Relaxed structures: WSi2

The outermost plane of Si on both faces of a (0001) film of WSi2 was replaced by Cu, As or Sn. The film has 12 atoms in its cell. They relaxed, at the in-plane lattice that an earlier step gave it.

A (0001) film of WSi2, about 9 Å thick, relaxed in PBE:
12
Lattice="4.6146 0 0 -2.3073 3.9963 0 0 0 19.6461" pbc="T T F"
Si 1.171 0.722 6.433
Si 1.136 3.274 6.433
W -1.154 1.998 6.704
Si 3.514 0.621 8.715
Si -1.206 3.376 8.715
W 1.154 1.998 8.762
W 2.307 0 10.884
Si 0.013 1.264 10.931
Si 2.294 2.733 10.931
W -1.154 1.998 12.942
Si 1.211 0.653 13.214
Si 1.097 3.343 13.214

A (0001) film of WSi2, about 9 Å thick, with Cu for the outermost Si, relaxed in PBE:
12
Lattice="4.6146 0 0 -2.3073 3.9963 0 0 0 19.7792" pbc="T T F"
Cu 1.164 0.659 6.452
Cu 1.144 3.337 6.452
W -1.154 1.998 6.77
Si 3.512 0.618 8.779
Si -1.205 3.379 8.779
W 1.154 1.998 8.872
W 2.307 0 10.907
Si 0.016 1.264 11.001
Si 2.291 2.733 11.001
W -1.154 1.998 13.01
Cu 1.153 0.678 13.327
Cu 1.155 3.318 13.327

A (0001) film of WSi2, about 9 Å thick, with As for the outermost Si, relaxed in PBE:
12
Lattice="4.6146 0 0 -2.3073 3.9963 0 0 0 19.7792" pbc="T T F"
As 1.157 0.691 6.346
As 1.15 3.306 6.346
W -1.154 1.998 6.798
Si 3.492 0.62 8.809
W 1.154 1.998 8.779
Si -1.185 3.376 8.809
W 2.307 0 11
Si 0.024 1.282 10.97
Si 2.283 2.714 10.97
W -1.154 1.998 12.982
As 1.177 0.657 13.434
As 1.13 3.339 13.434

A (0001) film of WSi2, about 9 Å thick, with Sn for the outermost Si, relaxed in PBE:
12
Lattice="4.6146 0 0 -2.3073 3.9963 0 0 0 19.7792" pbc="T T F"
Sn 1.157 0.677 6.05
Sn 1.151 3.319 6.05
W -1.154 1.998 6.808
Si 3.509 0.611 8.8
W 1.154 1.998 8.815
Si -1.201 3.385 8.8
W 2.307 0 10.964
Si 0.024 1.263 10.979
Si 2.284 2.733 10.979
W -1.154 1.998 12.972
Sn 1.165 0.663 13.729
Sn 1.142 3.333 13.729
